Relaxed structures: LaPdHgGa2

In LaPdHgGa2, every Hg atom was replaced by Mg, Ag or In. Each began in the structure of LaPdHgGa2, and the atoms and the lattice relaxed within its symmetry.

LaPdHgGa2 (I-4m2), relaxed in PBEsol (our DFT code):
{"group": "I-4m2", "cell": {"a": 4.425, "c": 10.411}, "sites": [["Ga", "4e", 0, 0, 0.3821], ["Hg", "2c", 0, 0.5, 0.25], ["La", "2a", 0, 0, 0], ["Pd", "2d", 0, 0.5, 0.75]]}

LaPdHgGa2 (I-4m2), relaxed in LDA (GPAW):
{"group": "I-4m2", "cell": {"a": 4.387, "c": 10.328}, "sites": [["Ga", "4e", 0, 0, 0.3816], ["Hg", "2c", 0, 0.5, 0.25], ["La", "2a", 0, 0, 0], ["Pd", "2d", 0, 0.5, 0.75]]}

LaPdHgGa2 (I-4m2), relaxed in BEEF-vdW (VASP):
{"group": "I-4m2", "cell": {"a": 4.539, "c": 10.655}, "sites": [["Ga", "4e", 0, 0, 0.3833], ["Hg", "2c", 0, 0.5, 0.25], ["La", "2a", 0, 0, 0], ["Pd", "2d", 0, 0.5, 0.75]]}

LaPdHgGa2 (I-4m2), relaxed in r2SCAN+SOC (our DFT code):
{"group": "I-4m2", "cell": {"a": 4.469, "c": 10.455}, "sites": [["Ga", "4e", 0, 0, 0.3814], ["Hg", "2c", 0, 0.5, 0.25], ["La", "2a", 0, 0, 0], ["Pd", "2d", 0, 0.5, 0.75]]}

LaPdHgGa2 (I-4m2), relaxed in HSE06 (our DFT code):
{"group": "I-4m2", "cell": {"a": 4.48, "c": 10.514}, "sites": [["Ga", "4e", 0, 0, 0.3815], ["Hg", "2c", 0, 0.5, 0.25], ["La", "2a", 0, 0, 0], ["Pd", "2d", 0, 0.5, 0.75]]}

LaPdMgGa2 (started in F222), relaxed in PBEsol (our DFT code) (doubtful: it relaxed to a cell whose proportions differ from the given one's by over 8%):
{"group": "I-4m2", "cell": {"a": 4.206, "c": 11.419}, "sites": [["Ga", "4e", 0, 0, 0.39], ["La", "2a", 0, 0, 0], ["Mg", "2c", 0, 0.5, 0.25], ["Pd", "2d", 0, 0.5, 0.75]]}

LaPdMgGa2 (started in F222), relaxed in BEEF-vdW (VASP):
{"group": "I-4m2", "cell": {"a": 4.285, "c": 11.677}, "sites": [["Ga", "4e", 0, 0, 0.3904], ["La", "2a", 0, 0, 0], ["Mg", "2c", 0, 0.5, 0.25], ["Pd", "2d", 0, 0.5, 0.75]]}

LaPdMgGa2 (started in F222), relaxed in r2SCAN+SOC (our DFT code):
{"group": "I-4m2", "cell": {"a": 4.32, "c": 11.146}, "sites": [["Ga", "4e", 0, 0, 0.3876], ["La", "2a", 0, 0, 0], ["Mg", "2d", 0, 0.5, 0.75], ["Pd", "2c", 0, 0.5, 0.25]]}

LaPdMgGa2 (started in F222), relaxed in HSE06 (our DFT code):
{"group": "I-4m2", "cell": {"a": 4.252, "c": 11.566}, "sites": [["Ga", "4e", 0, 0, 0.3906], ["La", "2a", 0, 0, 0], ["Mg", "2c", 0, 0.5, 0.25], ["Pd", "2d", 0, 0.5, 0.75]]}

LaPdAgGa2 (I-4m2), relaxed in PBEsol (our DFT code):
{"group": "I-4m2", "cell": {"a": 4.404, "c": 10.196}, "sites": [["Ag", "2c", 0, 0.5, 0.25], ["Ga", "4e", 0, 0, 0.3769], ["La", "2a", 0, 0, 0], ["Pd", "2d", 0, 0.5, 0.75]]}

LaPdAgGa2 (I-4m2), relaxed in BEEF-vdW (VASP):
{"group": "I-4m2", "cell": {"a": 4.563, "c": 10.191}, "sites": [["Ag", "2c", 0, 0.5, 0.25], ["Ga", "4e", 0, 0, 0.3765], ["La", "2a", 0, 0, 0], ["Pd", "2d", 0, 0.5, 0.75]]}

LaPdAgGa2 (I-4m2), relaxed in r2SCAN+SOC (our DFT code):
{"group": "I-4m2", "cell": {"a": 4.472, "c": 10.18}, "sites": [["Ag", "2c", 0, 0.5, 0.25], ["Ga", "4e", 0, 0, 0.3761], ["La", "2a", 0, 0, 0], ["Pd", "2d", 0, 0.5, 0.75]]}

LaPdAgGa2 (I-4m2), relaxed in HSE06 (our DFT code) (doubtful: it relaxed to a cell whose proportions differ from the given one's by over 8%):
{"group": "I-4m2", "cell": {"a": 4.631, "c": 9.612}, "sites": [["Ag", "2c", 0, 0.5, 0.25], ["Ga", "4e", 0, 0, 0.371], ["La", "2a", 0, 0, 0], ["Pd", "2d", 0, 0.5, 0.75]]}

LaPdInGa2 (I-4m2), relaxed in PBEsol (our DFT code):
{"group": "I-4m2", "cell": {"a": 4.291, "c": 11.094}, "sites": [["Ga", "4e", 0, 0, 0.3894], ["In", "2c", 0, 0.5, 0.25], ["La", "2a", 0, 0, 0], ["Pd", "2d", 0, 0.5, 0.75]]}

LaPdInGa2 (I-4m2), relaxed in LDA (GPAW):
{"group": "I-4m2", "cell": {"a": 4.254, "c": 10.969}, "sites": [["Ga", "4e", 0, 0, 0.3885], ["In", "2c", 0, 0.5, 0.25], ["La", "2a", 0, 0, 0], ["Pd", "2d", 0, 0.5, 0.75]]}

LaPdInGa2 (I-4m2), relaxed in BEEF-vdW (VASP):
{"group": "I-4m2", "cell": {"a": 4.388, "c": 11.343}, "sites": [["Ga", "4e", 0, 0, 0.39], ["In", "2c", 0, 0.5, 0.25], ["La", "2a", 0, 0, 0], ["Pd", "2d", 0, 0.5, 0.75]]}

LaPdInGa2 (I-4m2), relaxed in r2SCAN+SOC (our DFT code):
{"group": "I-4m2", "cell": {"a": 4.348, "c": 11.119}, "sites": [["Ga", "4e", 0, 0, 0.3887], ["In", "2c", 0, 0.5, 0.25], ["La", "2a", 0, 0, 0], ["Pd", "2d", 0, 0.5, 0.75]]}

LaPdInGa2 (I-4m2), relaxed in HSE06 (our DFT code):
{"group": "I-4m2", "cell": {"a": 4.346, "c": 11.176}, "sites": [["Ga", "4e", 0, 0, 0.3889], ["In", "2c", 0, 0.5, 0.25], ["La", "2a", 0, 0, 0], ["Pd", "2d", 0, 0.5, 0.75]]}

LaPdInGa2 (I-4m2), held on the lattice of LaPdHgGa2, relaxed in r2SCAN (our DFT code):
{"group": "I-4m2", "cell": {"a": 4.475, "c": 10.469}, "sites": [["Ga", "4e", 0, 0, 0.3843], ["In", "2c", 0, 0.5, 0.25], ["La", "2a", 0, 0, 0], ["Pd", "2d", 0, 0.5, 0.75]]}

LaPdInGa2 (I-4m2), held on the lattice of LaPdHgGa2, relaxed in PBEsol (our DFT code):
{"group": "I-4m2", "cell": {"a": 4.425, "c": 10.412}, "sites": [["Ga", "4e", 0, 0, 0.3846], ["In", "2c", 0, 0.5, 0.25], ["La", "2a", 0, 0, 0], ["Pd", "2d", 0, 0.5, 0.75]]}

LaPdInGa2 (I-4m2), held on the lattice of LaPdHgGa2, relaxed in BEEF-vdW (VASP):
{"group": "I-4m2", "cell": {"a": 4.54, "c": 10.648}, "sites": [["Ga", "4e", 0, 0, 0.385], ["In", "2c", 0, 0.5, 0.25], ["La", "2a", 0, 0, 0], ["Pd", "2d", 0, 0.5, 0.75]]}

LaPdInGa2 (I-4m2), held on the lattice of LaPdHgGa2, relaxed in r2SCAN+SOC (our DFT code):
{"group": "I-4m2", "cell": {"a": 4.469, "c": 10.457}, "sites": [["Ga", "4e", 0, 0, 0.3843], ["In", "2c", 0, 0.5, 0.25], ["La", "2a", 0, 0, 0], ["Pd", "2d", 0, 0.5, 0.75]]}

LaPdInGa2 (I-4m2), held on the lattice of LaPdHgGa2, relaxed in HSE06 (our DFT code):
{"group": "I-4m2", "cell": {"a": 4.481, "c": 10.509}, "sites": [["Ga", "4e", 0, 0, 0.384], ["In", "2c", 0, 0.5, 0.25], ["La", "2a", 0, 0, 0], ["Pd", "2d", 0, 0.5, 0.75]]}
